Relaxed structures: CdSnSiO5

One point defect at a time was put into CdSnSiO5: Si vacancy; Cd vacancy; Si-on-Sn antisite. The perfect cell has 48 atoms. Its lattice was held, and the atoms relaxed.

CdSnSiO5 (C2/c), relaxed in r2SCAN+rVV10:
{"group": "C2/c", "cell": {"a": 6.695, "b": 8.715, "c": 7.219, "beta": 113.97}, "sites": [["Cd", "4e", 0, 0.3372, 0.25], ["O", "4e", 0, 0.0917, 0.25], ["O", "8f", 0.1113, 0.2127, 0.6324], ["O", "8f", 0.1747, 0.4384, 0.9128], ["Si", "4e", 0, 0.3208, 0.75], ["Sn", "4a", 0, 0, 0]]}

A neutral Si vacancy in CdSnSiO5 (C2/c), 48-atom cell, spin-polarized, relaxed in HSE06:
{"group": "C2", "cell": {"a": 13.294, "b": 8.673, "c": 11.94, "beta": 120.69}, "sites": [["Cd", "2a", 0, 0.5527, 0], ["Cd", "2b", 0, 0.7454, 0.5], ["Cd", "4c", 0.1502, 0.2611, 0.8842], ["Cd", "4c", 0.1777, 0.0914, 0.3524], ["O", "2a", 0, 0.7974, 0], ["O", "2b", 0, 0.4996, 0.5], ["O", "4c", 0.0064, 0.1139, 0.9498], ["O", "4c", 0.0243, 0.1933, 0.4021], ["O", "4c", 0.0596, 0.473, 0.7668], ["O", "4c", 0.0599, 0.8687, 0.2599], ["O", "4c", 0.1087, 0.9681, 0.5749], ["O", "4c", 0.1363, 0.3861, 0.0496], ["O", "4c", 0.1485, 0.0212, 0.8333], ["O", "4c", 0.152, 0.6377, 0.4359], ["O", "4c", 0.1548, 0.3323, 0.3111], ["O", "4c", 0.1672, 0.698, 0.9383], ["O", "4c", 0.1768, 0.7014, 0.7243], ["O", "4c", 0.1792, 0.6354, 0.2298], ["O", "4c", 0.2187, 0.9677, 0.0998], ["O", "4c", 0.2252, 0.3667, 0.589], ["Si", "2b", 0, 0.0904, 0.5], ["Si", "4c", 0.1675, 0.7447, 0.3319], ["Si", "4c", 0.1728, 0.588, 0.8304], ["Sn", "4c", 0.0811, 0.4155, 0.4109], ["Sn", "4c", 0.0826, 0.8973, 0.9214], ["Sn", "4c", 0.2457, 0.9266, 0.7576]]}

A neutral Si vacancy in CdSnSiO5 (C2/c), 48-atom cell, spin-polarized, relaxed in PBEsol:
{"group": "C2", "cell": {"a": 13.292, "b": 8.699, "c": 11.834, "beta": 120.84}, "sites": [["Cd", "2a", 0, 0.5502, 0], ["Cd", "2b", 0, 0.7464, 0.5], ["Cd", "4c", 0.1486, 0.2636, 0.8824], ["Cd", "4c", 0.1731, 0.0871, 0.3536], ["O", "2a", 0, 0.7998, 0], ["O", "2b", 0, 0.5008, 0.5], ["O", "4c", 0.0111, 0.1244, 0.9531], ["O", "4c", 0.0202, 0.1934, 0.3972], ["O", "4c", 0.0568, 0.4751, 0.7688], ["O", "4c", 0.058, 0.8675, 0.2622], ["O", "4c", 0.1112, 0.9691, 0.5717], ["O", "4c", 0.1384, 0.3837, 0.0458], ["O", "4c", 0.1458, 0.0258, 0.8306], ["O", "4c", 0.1534, 0.3263, 0.3088], ["O", "4c", 0.1559, 0.6355, 0.4394], ["O", "4c", 0.1682, 0.6963, 0.943], ["O", "4c", 0.1696, 0.7043, 0.7196], ["O", "4c", 0.1736, 0.6323, 0.2235], ["O", "4c", 0.2185, 0.9699, 0.1052], ["O", "4c", 0.2245, 0.3647, 0.5936], ["Si", "2b", 0, 0.0902, 0.5], ["Si", "4c", 0.1668, 0.7421, 0.3303], ["Si", "4c", 0.171, 0.5896, 0.8299], ["Sn", "4c", 0.0821, 0.4146, 0.4116], ["Sn", "4c", 0.0854, 0.8977, 0.9231], ["Sn", "4c", 0.2469, 0.9241, 0.7602]]}

A neutral Si vacancy in CdSnSiO5 (C2/c), 48-atom cell, spin-polarized, relaxed in r2SCAN:
{"group": "C2", "cell": {"a": 13.278, "b": 8.707, "c": 11.79, "beta": 120.81}, "sites": [["Cd", "2a", 0, 0.5505, 0], ["Cd", "2b", 0, 0.7475, 0.5], ["Cd", "4c", 0.1458, 0.2618, 0.8792], ["Cd", "4c", 0.175, 0.0878, 0.3488], ["O", "2a", 0, 0.797, 0], ["O", "2b", 0, 0.5009, 0.5], ["O", "4c", 0.007, 0.1156, 0.9487], ["O", "4c", 0.017, 0.1961, 0.3953], ["O", "4c", 0.0568, 0.4785, 0.7688], ["O", "4c", 0.0583, 0.8659, 0.2622], ["O", "4c", 0.1108, 0.9722, 0.5704], ["O", "4c", 0.1378, 0.3836, 0.0476], ["O", "4c", 0.1481, 0.0213, 0.8322], ["O", "4c", 0.1536, 0.329, 0.3096], ["O", "4c", 0.1559, 0.6357, 0.4397], ["O", "4c", 0.1701, 0.6984, 0.9426], ["O", "4c", 0.172, 0.7038, 0.7203], ["O", "4c", 0.1751, 0.6329, 0.2255], ["O", "4c", 0.2193, 0.9699, 0.1051], ["O", "4c", 0.2238, 0.3629, 0.5925], ["Si", "2b", 0, 0.0928, 0.5], ["Si", "4c", 0.1672, 0.7423, 0.3313], ["Si", "4c", 0.1717, 0.5903, 0.8301], ["Sn", "4c", 0.0817, 0.4154, 0.4116], ["Sn", "4c", 0.0846, 0.8971, 0.9237], ["Sn", "4c", 0.2461, 0.9256, 0.7576]]}

A neutral Si vacancy in CdSnSiO5 (C2/c), 48-atom cell, spin-polarized, relaxed in r2SCAN+rVV10:
{"group": "C2", "cell": {"a": 13.219, "b": 8.715, "c": 11.671, "beta": 120.82}, "sites": [["Cd", "2a", 0, 0.5495, 0], ["Cd", "2b", 0, 0.7496, 0.5], ["Cd", "4c", 0.1431, 0.2615, 0.8739], ["Cd", "4c", 0.1731, 0.0859, 0.3461], ["O", "2a", 0, 0.7962, 0], ["O", "2b", 0, 0.503, 0.5], ["O", "4c", 0.0066, 0.1147, 0.9478], ["O", "4c", 0.0125, 0.1988, 0.3913], ["O", "4c", 0.0548, 0.4822, 0.77], ["O", "4c", 0.0575, 0.8641, 0.2637], ["O", "4c", 0.112, 0.975, 0.5676], ["O", "4c", 0.1369, 0.3812, 0.046], ["O", "4c", 0.1482, 0.0204, 0.8318], ["O", "4c", 0.1531, 0.3274, 0.3091], ["O", "4c", 0.1587, 0.6347, 0.4421], ["O", "4c", 0.17, 0.7054, 0.7185], ["O", "4c", 0.1727, 0.6987, 0.9457], ["O", "4c", 0.1733, 0.6317, 0.223], ["O", "4c", 0.2197, 0.9702, 0.1085], ["O", "4c", 0.2227, 0.3614, 0.595], ["Si", "2b", 0, 0.0947, 0.5], ["Si", "4c", 0.1674, 0.7413, 0.331], ["Si", "4c", 0.1714, 0.5914, 0.8301], ["Sn", "4c", 0.0823, 0.4162, 0.4121], ["Sn", "4c", 0.0858, 0.8966, 0.9249], ["Sn", "4c", 0.2463, 0.9252, 0.7577]]}

A neutral Cd vacancy in CdSnSiO5 (C2/c), 48-atom cell, spin-polarized, relaxed in HSE06:
{"group": "C2", "cell": {"a": 13.294, "b": 8.673, "c": 11.94, "beta": 120.69}, "sites": [["Cd", "2b", 0, 0.7531, 0.5], ["Cd", "4c", 0.1681, 0.0882, 0.3297], ["Cd", "4c", 0.1733, 0.2497, 0.8279], ["O", "2a", 0, 0.8047, 0], ["O", "2b", 0, 0.5103, 0.5], ["O", "4c", 0.003, 0.1176, 0.8901], ["O", "4c", 0.0092, 0.2015, 0.3939], ["O", "4c", 0.0556, 0.8569, 0.2604], ["O", "4c", 0.067, 0.4733, 0.7655], ["O", "4c", 0.1074, 0.3477, 0.0602], ["O", "4c", 0.1101, 0.9713, 0.5682], ["O", "4c", 0.1559, 0.6367, 0.4387], ["O", "4c", 0.1573, 0.3343, 0.324], ["O", "4c", 0.1686, 0.0042, 0.8333], ["O", "4c", 0.1748, 0.7063, 0.9431], ["O", "4c", 0.1864, 0.7005, 0.7285], ["O", "4c", 0.1917, 0.6452, 0.2358], ["O", "4c", 0.212, 0.9726, 0.0983], ["O", "4c", 0.225, 0.371, 0.5921], ["Si", "2a", 0, 0.2238, 0], ["Si", "2b", 0, 0.0926, 0.5], ["Si", "4c", 0.1696, 0.7447, 0.3359], ["Si", "4c", 0.1768, 0.5932, 0.8359], ["Sn", "4c", 0.0793, 0.4212, 0.4128], ["Sn", "4c", 0.0869, 0.9082, 0.9137], ["Sn", "4c", 0.2457, 0.4233, 0.2484]]}

A neutral Cd vacancy in CdSnSiO5 (C2/c), 48-atom cell, spin-polarized, relaxed in PBEsol:
{"group": "C2", "cell": {"a": 13.292, "b": 8.699, "c": 11.834, "beta": 120.84}, "sites": [["Cd", "2b", 0, 0.7559, 0.5], ["Cd", "4c", 0.1687, 0.086, 0.3266], ["Cd", "4c", 0.1691, 0.2503, 0.8344], ["O", "2a", 0, 0.8034, 0], ["O", "2b", 0, 0.5128, 0.5], ["O", "4c", 0, 0.1224, 0.1132], ["O", "4c", 0.0071, 0.2033, 0.3903], ["O", "4c", 0.0564, 0.8556, 0.2651], ["O", "4c", 0.0627, 0.4743, 0.7694], ["O", "4c", 0.1107, 0.9731, 0.5677], ["O", "4c", 0.1161, 0.3421, 0.0607], ["O", "4c", 0.1616, 0.6347, 0.4427], ["O", "4c", 0.1618, 0.3314, 0.3268], ["O", "4c", 0.163, 0.0053, 0.834], ["O", "4c", 0.1761, 0.7076, 0.9459], ["O", "4c", 0.1763, 0.701, 0.7202], ["O", "4c", 0.1918, 0.6431, 0.2314], ["O", "4c", 0.215, 0.9731, 0.1043], ["O", "4c", 0.2222, 0.3698, 0.5966], ["Si", "2a", 0, 0.2339, 0], ["Si", "2b", 0, 0.0953, 0.5], ["Si", "4c", 0.1715, 0.7421, 0.3349], ["Si", "4c", 0.174, 0.5948, 0.8345], ["Sn", "4c", 0.0807, 0.4213, 0.4129], ["Sn", "4c", 0.0825, 0.9075, 0.9183], ["Sn", "4c", 0.2453, 0.4204, 0.2421]]}

A neutral Cd vacancy in CdSnSiO5 (C2/c), 48-atom cell, spin-polarized, relaxed in r2SCAN:
{"group": "C2", "cell": {"a": 13.278, "b": 8.707, "c": 11.79, "beta": 120.81}, "sites": [["Cd", "2b", 0, 0.7559, 0.5], ["Cd", "4c", 0.1682, 0.0865, 0.3315], ["Cd", "4c", 0.1706, 0.2506, 0.8282], ["O", "2a", 0, 0.801, 0], ["O", "2b", 0, 0.5126, 0.5], ["O", "4c", 0.0011, 0.1178, 0.8879], ["O", "4c", 0.0055, 0.2039, 0.3902], ["O", "4c", 0.0552, 0.8541, 0.263], ["O", "4c", 0.0648, 0.4766, 0.7685], ["O", "4c", 0.1113, 0.3433, 0.0596], ["O", "4c", 0.1114, 0.9752, 0.5652], ["O", "4c", 0.1583, 0.3328, 0.3247], ["O", "4c", 0.161, 0.6349, 0.4422], ["O", "4c", 0.1664, 0.0047, 0.8326], ["O", "4c", 0.1779, 0.7076, 0.9462], ["O", "4c", 0.1808, 0.702, 0.7234], ["O", "4c", 0.1877, 0.6434, 0.2298], ["O", "4c", 0.2123, 0.9745, 0.1024], ["O", "4c", 0.2228, 0.3678, 0.5961], ["Si", "2a", 0, 0.2263, 0], ["Si", "2b", 0, 0.0947, 0.5], ["Si", "4c", 0.1704, 0.7426, 0.3349], ["Si", "4c", 0.176, 0.5946, 0.8352], ["Sn", "4c", 0.0797, 0.4218, 0.413], ["Sn", "4c", 0.0864, 0.9077, 0.9153], ["Sn", "4c", 0.2453, 0.4226, 0.2466]]}

A neutral Cd vacancy in CdSnSiO5 (C2/c), 48-atom cell, spin-polarized, relaxed in r2SCAN+rVV10:
{"group": "C2", "cell": {"a": 13.219, "b": 8.715, "c": 11.671, "beta": 120.82}, "sites": [["Cd", "2b", 0, 0.7578, 0.5], ["Cd", "4c", 0.1682, 0.0854, 0.3329], ["Cd", "4c", 0.1702, 0.2518, 0.8278], ["O", "2a", 0, 0.797, 0], ["O", "2b", 0, 0.5145, 0.5], ["O", "4c", 0.0011, 0.116, 0.1141], ["O", "4c", 0.0036, 0.2052, 0.3881], ["O", "4c", 0.0543, 0.8524, 0.2661], ["O", "4c", 0.0642, 0.4782, 0.7702], ["O", "4c", 0.1115, 0.3422, 0.057], ["O", "4c", 0.1124, 0.9774, 0.5634], ["O", "4c", 0.1579, 0.332, 0.3242], ["O", "4c", 0.164, 0.6333, 0.4446], ["O", "4c", 0.1661, 0.0055, 0.8328], ["O", "4c", 0.1789, 0.7034, 0.7213], ["O", "4c", 0.1797, 0.7085, 0.9479], ["O", "4c", 0.1845, 0.6428, 0.226], ["O", "4c", 0.2113, 0.9758, 0.1042], ["O", "4c", 0.2215, 0.3658, 0.5982], ["Si", "2a", 0, 0.225, 0], ["Si", "2b", 0, 0.0958, 0.5], ["Si", "4c", 0.1705, 0.7417, 0.3346], ["Si", "4c", 0.1763, 0.5953, 0.835], ["Sn", "4c", 0.0797, 0.4222, 0.413], ["Sn", "4c", 0.0859, 0.907, 0.9153], ["Sn", "4c", 0.2448, 0.4229, 0.2458]]}

A neutral Si-on-Sn antisite in CdSnSiO5 (C2/c), 48-atom cell, relaxed in HSE06:
{"group": "P-1", "cell": {"a": 7.936, "b": 7.936, "c": 11.159, "alpha": 99.84, "beta": 104.7, "gamma": 113.76}, "sites": [["Cd", "2i", 0.1561, 0.4115, 0.4072], ["Cd", "2i", 0.1697, 0.9108, 0.2416], ["Cd", "2i", 0.4717, 0.7487, 0.0686], ["O", "2i", 0.0239, 0.4243, 0.8431], ["O", "2i", 0.063, 0.1961, 0.1924], ["O", "2i", 0.0826, 0.1981, 0.6851], ["O", "2i", 0.0838, 0.8329, 0.5862], ["O", "2i", 0.1519, 0.7653, 0.0158], ["O", "2i", 0.1594, 0.5487, 0.659], ["O", "2i", 0.2233, 0.5035, 0.0781], ["O", "2i", 0.2291, 0.1295, 0.9868], ["O", "2i", 0.2689, 0.1487, 0.4822], ["O", "2i", 0.3294, 0.9221, 0.8558], ["O", "2i", 0.3467, 0.7385, 0.488], ["O", "2i", 0.4042, 0.5216, 0.8634], ["O", "2i", 0.4084, 0.1654, 0.2454], ["O", "2i", 0.4264, 0.5294, 0.3407], ["O", "2i", 0.491, 0.8796, 0.3116], ["Si", "1c", 0, 0.5, 0], ["Si", "2i", 0.1569, 0.9007, 0.9178], ["Si", "2i", 0.1738, 0.4282, 0.7632], ["Si", "2i", 0.4936, 0.2425, 0.585], ["Sn", "1b", 0, 0, 0.5], ["Sn", "2i", 0.3236, 0.3369, 0.1603], ["Sn", "2i", 0.3368, 0.831, 0.6704]]}

A neutral Si-on-Sn antisite in CdSnSiO5 (C2/c), 48-atom cell, relaxed in PBEsol:
{"group": "P-1", "cell": {"a": 7.943, "b": 7.943, "c": 11.067, "alpha": 99.87, "beta": 105.01, "gamma": 113.6}, "sites": [["Cd", "2i", 0.1595, 0.9124, 0.2385], ["Cd", "2i", 0.1649, 0.4154, 0.415], ["Cd", "2i", 0.474, 0.7533, 0.0704], ["O", "2i", 0.0229, 0.4295, 0.8401], ["O", "2i", 0.066, 0.2, 0.1972], ["O", "2i", 0.0805, 0.8295, 0.5864], ["O", "2i", 0.0897, 0.1982, 0.6884], ["O", "2i", 0.147, 0.7663, 0.0195], ["O", "2i", 0.163, 0.5439, 0.6516], ["O", "2i", 0.2219, 0.1289, 0.9821], ["O", "2i", 0.2263, 0.5068, 0.0784], ["O", "2i", 0.2665, 0.1437, 0.4767], ["O", "2i", 0.331, 0.916, 0.8597], ["O", "2i", 0.3445, 0.7439, 0.4839], ["O", "2i", 0.4044, 0.1603, 0.2439], ["O", "2i", 0.4069, 0.5274, 0.8674], ["O", "2i", 0.4344, 0.5284, 0.3459], ["O", "2i", 0.4965, 0.875, 0.3051], ["Si", "1c", 0, 0.5, 0], ["Si", "2i", 0.154, 0.8985, 0.9175], ["Si", "2i", 0.176, 0.4306, 0.7627], ["Si", "2i", 0.4911, 0.2412, 0.5855], ["Sn", "1b", 0, 0, 0.5], ["Sn", "2i", 0.3239, 0.3373, 0.1602], ["Sn", "2i", 0.3372, 0.8317, 0.6705]]}

A neutral Si-on-Sn antisite in CdSnSiO5 (C2/c), 48-atom cell, relaxed in r2SCAN:
{"group": "P-1", "cell": {"a": 7.939, "b": 7.939, "c": 11.039, "alpha": 99.83, "beta": 105.18, "gamma": 113.49}, "sites": [["Cd", "2i", 0.1606, 0.9129, 0.2391], ["Cd", "2i", 0.1665, 0.4149, 0.4165], ["Cd", "2i", 0.4751, 0.7523, 0.0716], ["O", "2i", 0.025, 0.4302, 0.84], ["O", "2i", 0.066, 0.1998, 0.1964], ["O", "2i", 0.0819, 0.8308, 0.5862], ["O", "2i", 0.0913, 0.1992, 0.6879], ["O", "2i", 0.1477, 0.7668, 0.0196], ["O", "2i", 0.1645, 0.5437, 0.6517], ["O", "2i", 0.2219, 0.1274, 0.9828], ["O", "2i", 0.2241, 0.505, 0.0787], ["O", "2i", 0.2667, 0.1434, 0.4773], ["O", "2i", 0.3283, 0.9136, 0.8589], ["O", "2i", 0.3467, 0.7465, 0.4842], ["O", "2i", 0.4067, 0.1628, 0.2446], ["O", "2i", 0.407, 0.5259, 0.8665], ["O", "2i", 0.4353, 0.5304, 0.3456], ["O", "2i", 0.4974, 0.8756, 0.3054], ["Si", "1c", 0, 0.5, 0], ["Si", "2i", 0.1539, 0.8981, 0.9175], ["Si", "2i", 0.1765, 0.43, 0.7624], ["Si", "2i", 0.4911, 0.2406, 0.5855], ["Sn", "1b", 0, 0, 0.5], ["Sn", "2i", 0.3238, 0.3372, 0.1604], ["Sn", "2i", 0.3366, 0.8313, 0.6704]]}

A neutral Si-on-Sn antisite in CdSnSiO5 (C2/c), 48-atom cell, relaxed in r2SCAN+rVV10:
{"group": "P-1", "cell": {"a": 7.917, "b": 7.917, "c": 10.947, "alpha": 99.85, "beta": 105.49, "gamma": 113.21}, "sites": [["Cd", "2i", 0.1537, 0.9143, 0.2368], ["Cd", "2i", 0.1732, 0.4159, 0.4214], ["Cd", "2i", 0.4763, 0.7543, 0.0726], ["O", "2i", 0.0251, 0.4321, 0.8385], ["O", "2i", 0.0684, 0.203, 0.1996], ["O", "2i", 0.0805, 0.829, 0.5857], ["O", "2i", 0.0978, 0.2, 0.6897], ["O", "2i", 0.1454, 0.7672, 0.021], ["O", "2i", 0.1674, 0.5421, 0.6489], ["O", "2i", 0.2149, 0.1259, 0.9801], ["O", "2i", 0.225, 0.5062, 0.0794], ["O", "2i", 0.2648, 0.1398, 0.4738], ["O", "2i", 0.3283, 0.9108, 0.8606], ["O", "2i", 0.3461, 0.7489, 0.4822], ["O", "2i", 0.4051, 0.1603, 0.2432], ["O", "2i", 0.4091, 0.5293, 0.8691], ["O", "2i", 0.4424, 0.5312, 0.3486], ["O", "2i", 0.4989, 0.1258, 0.6969], ["Si", "1c", 0, 0.5, 0], ["Si", "2i", 0.1518, 0.8968, 0.9169], ["Si", "2i", 0.1783, 0.4311, 0.7623], ["Si", "2i", 0.4893, 0.2396, 0.5854], ["Sn", "1b", 0, 0, 0.5], ["Sn", "2i", 0.3241, 0.3374, 0.1604], ["Sn", "2i", 0.3366, 0.8314, 0.6703]]}
